Relaxed structures: AgBiO2

In AgBiO2, every O atom was replaced by S or Se. Each began in the structure of AgBiO2, and the atoms and the lattice relaxed within its symmetry.

AgBiS2 (R-3m), relaxed in PBEsol (GPAW):
{"group": "R-3m", "cell": {"a": 4.131, "c": 22.706}, "sites": [["Ag", "3b", 0, 0, 0.5], ["Bi", "3a", 0, 0, 0], ["S", "6c", 0, 0, 0.3983]]}

AgBiSe2 (R-3m), unstable to distortion according to a learned potential, relaxed in PBEsol (GPAW):
{"group": "R-3m", "cell": {"a": 4.284, "c": 23.894}, "sites": [["Ag", "3b", 0, 0, 0.5], ["Bi", "3a", 0, 0, 0], ["Se", "6c", 0, 0, 0.3984]]}
